Relaxed structures: WMoN2

The amount of Sn in WMoN2 was varied, by putting it in place of one Mo atom in cells of 32 and 16 atoms. In each cell the atoms and the lattice relaxed.

Sn substituting for Mo in WMoN2 (P63/mmc), 12.5% Sn, relaxed in PBE (GPAW):
{"group": "P-6m2", "cell": {"a": 5.742, "c": 11.595}, "sites": [["Mo", "1b", 0, 0, 0.5], ["Mo", "3j", 0.5015, 0.0029, 0], ["Mo", "3k", 0.0046, 0.5023, 0.5], ["N", "2h", "1/3", "2/3", 0.372], ["N", "2i", "2/3", "1/3", 0.1186], ["N", "6n", 0.1701, 0.3402, 0.1354], ["N", "6n", 0.3344, 0.1672, 0.381], ["Sn", "1a", 0, 0, 0], ["W", "2g", 0, 0, 0.2536], ["W", "6n", 0.5067, 0.0133, 0.2522]]}

Sn substituting for Mo in WMoN2 (P63/mmc), 25% Sn, relaxed in PBE (GPAW):
16
Lattice="2.8903 0 0 -1.4451 2.5031 0 0 0 24.1652" pbc="T T T"
N -0.012 1.568 0.753
Sn -0.012 1.568 3.033
N -0.012 1.568 5.314
W 1.433 2.402 6.534
N 1.433 0.734 8.043
Mo 1.433 2.402 9.393
N 1.433 0.734 10.818
W 1.433 2.402 12.255
N -0.012 1.568 13.72
Mo 1.433 2.402 15.116
N -0.012 1.568 16.512
W 1.433 2.402 17.977
N 1.433 0.734 19.414
Mo 1.433 2.402 20.839
N 1.433 0.734 22.189
W 1.433 2.402 23.698
